Relaxed structures: Ti2WMoSi4

Biaxial strain was applied to Ti2WMoSi4 in the (001) plane. Positive strain is tensile. Indices refer to the conventional cell of the ordered crystal (Pmm2). The atoms and the rest of the lattice relaxed, so that the only stress is the imposed one.

Ti2WMoSi4 (Pmm2), -3% biaxial strain in the (001) plane, relaxed in PBEsol:
{"group": "Pmm2", "cell": {"a": 2.958, "b": 7.766, "c": 4.902}, "sites": [["Mo", "1a", 0, 0, 0.9714], ["Si", "2g", 0, 0.2494, 0.6315], ["Si", "2h", 0.5, 0.2486, 0.1286], ["Ti", "1c", 0.5, 0, 0.4724], ["Ti", "1d", 0.5, 0.5, 0.4713], ["W", "1b", 0, 0.5, 0.9708]]}

Ti2WMoSi4 (Pmm2), -1.5% biaxial strain in the (001) plane, relaxed in PBEsol:
{"group": "Pmm2", "cell": {"a": 3.004, "b": 7.886, "c": 4.786}, "sites": [["Mo", "1a", 0, 0, 0.9751], ["Si", "2g", 0, 0.2496, 0.6289], ["Si", "2h", 0.5, 0.249, 0.1237], ["Ti", "1c", 0.5, 0, 0.4761], ["Ti", "1d", 0.5, 0.5, 0.4749], ["W", "1b", 0, 0.5, 0.9746]]}

Ti2WMoSi4 (Pmm2), +1.5% biaxial strain in the (001) plane, relaxed in PBEsol:
{"group": "Pmm2", "cell": {"a": 3.095, "b": 8.126, "c": 4.619}, "sites": [["Mo", "1a", 0, 0, 0.9807], ["Si", "2g", 0, 0.2498, 0.625], ["Si", "2h", 0.5, 0.2495, 0.1166], ["Ti", "1c", 0.5, 0, 0.4816], ["Ti", "1d", 0.5, 0.5, 0.4804], ["W", "1b", 0, 0.5, 0.9803]]}

Ti2WMoSi4 (Pmm2), +3% biaxial strain in the (001) plane, relaxed in PBEsol:
{"group": "Pmm2", "cell": {"a": 3.141, "b": 8.246, "c": 4.555}, "sites": [["Mo", "1a", 0, 0, 0.9825], ["Si", "2g", 0, 0.25, 0.6236], ["Si", "2h", 0.5, 0.2498, 0.1143], ["Ti", "1c", 0.5, 0, 0.4834], ["Ti", "1d", 0.5, 0.5, 0.4821], ["W", "1b", 0, 0.5, 0.9821]]}

Ti2WMoSi4 (Pmm2), +3% biaxial strain in the (001) plane, other dimensions held, relaxed in PBEsol:
{"group": "Pmm2", "cell": {"a": 3.141, "b": 8.246, "c": 4.691}, "sites": [["Mo", "1a", 0, 0, 0.978], ["Si", "2g", 0, 0.2498, 0.6308], ["Si", "2h", 0.5, 0.2498, 0.1167], ["Ti", "1c", 0.5, 0, 0.478], ["Ti", "1d", 0.5, 0.5, 0.4773], ["W", "1b", 0, 0.5, 0.9776]]}
